Relaxed structures: La2Pd4ZnAl3

In La2Pd4ZnAl3, one Al atom in 9 (4-fold site) was replaced by Ga, Ge or Tl. All runs used one cell of 30 atoms, in which the atoms and the lattice relaxed.

La2Pd4ZnAl3 (C222), relaxed in HSE06 (doubtful: it relaxed to a cell whose proportions differ from the given one's by over 8%):
{"group": "C222", "cell": {"a": 5.982, "b": 6.882, "c": 9.6}, "sites": [["Al", "2d", 0, 0, 0.5], ["Al", "4k", 0.25, 0.25, 0.885], ["La", "4k", 0.25, 0.25, 0.2492], ["Pd", "2a", 0, 0, 0], ["Pd", "2b", 0, 0.5, 0], ["Pd", "4k", 0.25, 0.25, 0.6248], ["Zn", "2c", 0, 0.5, 0.5]]}

Ga substituting for Al (4-fold site) in La2Pd4ZnAl3 (C222), 1 in 9, relaxed in r2SCAN:
{"group": "C222", "cell": {"a": 6.079, "b": 19.412, "c": 9.991}, "sites": [["Al", "4h", 0, 0.3301, 0.5], ["Al", "4k", 0.25, 0.25, 0.1107], ["Al", "8l", 0.2489, 0.4187, 0.8768], ["Ga", "2d", 0, 0, 0.5], ["La", "4k", 0.25, 0.25, 0.7537], ["La", "8l", 0.2483, 0.0836, 0.2545], ["Pd", "2a", 0, 0, 0], ["Pd", "2b", 0, 0.5, 0], ["Pd", "4g", 0, 0.1627, 0], ["Pd", "4g", 0, 0.3369, 0], ["Pd", "4k", 0.25, 0.25, 0.3625], ["Pd", "8l", 0.2482, 0.4143, 0.6259], ["Zn", "2c", 0, 0.5, 0.5], ["Zn", "4h", 0, 0.1708, 0.5]]}

Ga substituting for Al (4-fold site) in La2Pd4ZnAl3 (C222), 1 in 9, relaxed in PBEsol:
{"group": "C222", "cell": {"a": 5.956, "b": 19.31, "c": 9.979}, "sites": [["Al", "4h", 0, 0.326, 0.5], ["Al", "4k", 0.25, 0.25, 0.0995], ["Al", "8l", 0.249, 0.422, 0.8689], ["Ga", "2d", 0, 0, 0.5], ["La", "4k", 0.25, 0.25, 0.7587], ["La", "8l", 0.2485, 0.0854, 0.2571], ["Pd", "2a", 0, 0, 0], ["Pd", "2b", 0, 0.5, 0], ["Pd", "4g", 0, 0.1572, 0], ["Pd", "4g", 0, 0.3424, 0], ["Pd", "4k", 0.25, 0.25, 0.3509], ["Pd", "8l", 0.249, 0.4122, 0.621], ["Zn", "2c", 0, 0.5, 0.5], ["Zn", "4h", 0, 0.1751, 0.5]]}

Ga substituting for Al (4-fold site) in La2Pd4ZnAl3 (C222), 1 in 9, relaxed in HSE06 (doubtful: it relaxed to a cell whose proportions differ from the given one's by over 8%):
{"group": "C222", "cell": {"a": 5.987, "b": 20.689, "c": 9.574}, "sites": [["Al", "4h", 0, 0.3332, 0.5], ["Al", "4k", 0.25, 0.25, 0.1157], ["Al", "8l", 0.2486, 0.4162, 0.8864], ["Ga", "2d", 0, 0, 0.5], ["La", "4k", 0.25, 0.25, 0.751], ["La", "8l", 0.2476, 0.0823, 0.251], ["Pd", "2a", 0, 0, 0], ["Pd", "2b", 0, 0.5, 0], ["Pd", "4g", 0, 0.1671, 0], ["Pd", "4g", 0, 0.3325, 0], ["Pd", "4k", 0.25, 0.25, 0.3761], ["Pd", "8l", 0.2462, 0.4159, 0.6258], ["Zn", "2c", 0, 0.5, 0.5], ["Zn", "4h", 0, 0.1669, 0.5]]}

Ge substituting for Al (4-fold site) in La2Pd4ZnAl3 (C222), 1 in 9, relaxed in r2SCAN:
{"group": "C222", "cell": {"a": 6.136, "b": 19.372, "c": 9.908}, "sites": [["Al", "4h", 0, 0.3326, 0.5], ["Al", "4k", 0.25, 0.25, 0.1163], ["Al", "8l", 0.2471, 0.4173, 0.8788], ["Ge", "2d", 0, 0, 0.5], ["La", "4k", 0.25, 0.25, 0.7515], ["La", "8l", 0.2457, 0.0824, 0.255], ["Pd", "2a", 0, 0, 0], ["Pd", "2b", 0, 0.5, 0], ["Pd", "4g", 0, 0.1648, 0], ["Pd", "4g", 0, 0.3341, 0], ["Pd", "4k", 0.25, 0.25, 0.3678], ["Pd", "8l", 0.2489, 0.4154, 0.6264], ["Zn", "2c", 0, 0.5, 0.5], ["Zn", "4h", 0, 0.1701, 0.5]]}

Ge substituting for Al (4-fold site) in La2Pd4ZnAl3 (C222), 1 in 9, relaxed in PBEsol:
{"group": "C222", "cell": {"a": 6.032, "b": 19.213, "c": 9.9}, "sites": [["Al", "4h", 0, 0.3292, 0.5], ["Al", "4k", 0.25, 0.25, 0.1074], ["Al", "8l", 0.2477, 0.4197, 0.8722], ["Ge", "2d", 0, 0, 0.5], ["La", "4k", 0.25, 0.25, 0.7554], ["La", "8l", 0.2467, 0.0838, 0.257], ["Pd", "2a", 0, 0, 0], ["Pd", "2b", 0, 0.5, 0], ["Pd", "4g", 0, 0.1604, 0], ["Pd", "4g", 0, 0.3387, 0], ["Pd", "4k", 0.25, 0.25, 0.3581], ["Pd", "8l", 0.2494, 0.086, 0.6224], ["Zn", "2c", 0, 0.5, 0.5], ["Zn", "4h", 0, 0.1736, 0.5]]}

Ge substituting for Al (4-fold site) in La2Pd4ZnAl3 (C222), 1 in 9, relaxed in HSE06 (doubtful: it relaxed to a cell whose proportions differ from the given one's by over 8%):
{"group": "C222", "cell": {"a": 6.048, "b": 20.35, "c": 9.611}, "sites": [["Al", "4h", 0, 0.3351, 0.5], ["Al", "4k", 0.25, 0.25, 0.1205], ["Al", "8l", 0.2462, 0.4152, 0.8866], ["Ge", "2d", 0, 0, 0.5], ["La", "4k", 0.25, 0.25, 0.7498], ["La", "8l", 0.2435, 0.0809, 0.252], ["Pd", "2a", 0, 0, 0], ["Pd", "2b", 0, 0.5, 0], ["Pd", "4g", 0, 0.1685, 0], ["Pd", "4g", 0, 0.3307, 0], ["Pd", "4k", 0.25, 0.25, 0.3782], ["Pd", "8l", 0.2473, 0.4169, 0.627], ["Zn", "2c", 0, 0.5, 0.5], ["Zn", "4h", 0, 0.167, 0.5]]}

Tl substituting for Al (4-fold site) in La2Pd4ZnAl3 (C222), 1 in 9, relaxed in r2SCAN:
{"group": "C222", "cell": {"a": 6.092, "b": 19.494, "c": 10.085}, "sites": [["Al", "4h", 0, 0.3242, 0.5], ["Al", "4k", 0.25, 0.25, 0.1044], ["Al", "8l", 0.2489, 0.0798, 0.8766], ["La", "4k", 0.25, 0.25, 0.7581], ["La", "8l", 0.2481, 0.4132, 0.2513], ["Pd", "2a", 0, 0, 0], ["Pd", "2b", 0, 0.5, 0], ["Pd", "4g", 0, 0.1611, 0], ["Pd", "4g", 0, 0.3394, 0], ["Pd", "4k", 0.25, 0.25, 0.3556], ["Pd", "8l", 0.2273, 0.4079, 0.6304], ["Tl", "2d", 0, 0, 0.5], ["Zn", "2c", 0, 0.5, 0.5], ["Zn", "4h", 0, 0.1726, 0.5]]}

Tl substituting for Al (4-fold site) in La2Pd4ZnAl3 (C222), 1 in 9, relaxed in PBEsol:
{"group": "C222", "cell": {"a": 5.995, "b": 19.352, "c": 10.048}, "sites": [["Al", "4h", 0, 0.3211, 0.5], ["Al", "4k", 0.25, 0.25, 0.0968], ["Al", "8l", 0.2489, 0.0774, 0.8705], ["La", "4k", 0.25, 0.25, 0.7614], ["La", "8l", 0.2488, 0.4117, 0.2532], ["Pd", "2a", 0, 0, 0], ["Pd", "2b", 0, 0.5, 0], ["Pd", "4g", 0, 0.1571, 0], ["Pd", "4g", 0, 0.3433, 0], ["Pd", "4k", 0.25, 0.25, 0.3479], ["Pd", "8l", 0.2265, 0.4066, 0.6268], ["Tl", "2d", 0, 0, 0.5], ["Zn", "2c", 0, 0.5, 0.5], ["Zn", "4h", 0, 0.1745, 0.5]]}

Tl substituting for Al (4-fold site) in La2Pd4ZnAl3 (C222), 1 in 9, relaxed in HSE06 (doubtful: it relaxed to a cell whose proportions differ from the given one's by over 8%):
{"group": "C222", "cell": {"a": 6.038, "b": 20.67, "c": 9.649}, "sites": [["Al", "4h", 0, 0.3287, 0.5], ["Al", "4k", 0.25, 0.25, 0.1119], ["Al", "8l", 0.2495, 0.0829, 0.8867], ["La", "4k", 0.25, 0.25, 0.7544], ["La", "8l", 0.2487, 0.4147, 0.2482], ["Pd", "2a", 0, 0, 0], ["Pd", "2b", 0, 0.5, 0], ["Pd", "4g", 0, 0.166, 0], ["Pd", "4g", 0, 0.3341, 0], ["Pd", "4k", 0.25, 0.25, 0.3706], ["Pd", "8l", 0.2262, 0.4104, 0.6303], ["Tl", "2d", 0, 0, 0.5], ["Zn", "2c", 0, 0.5, 0.5], ["Zn", "4h", 0, 0.1681, 0.5]]}
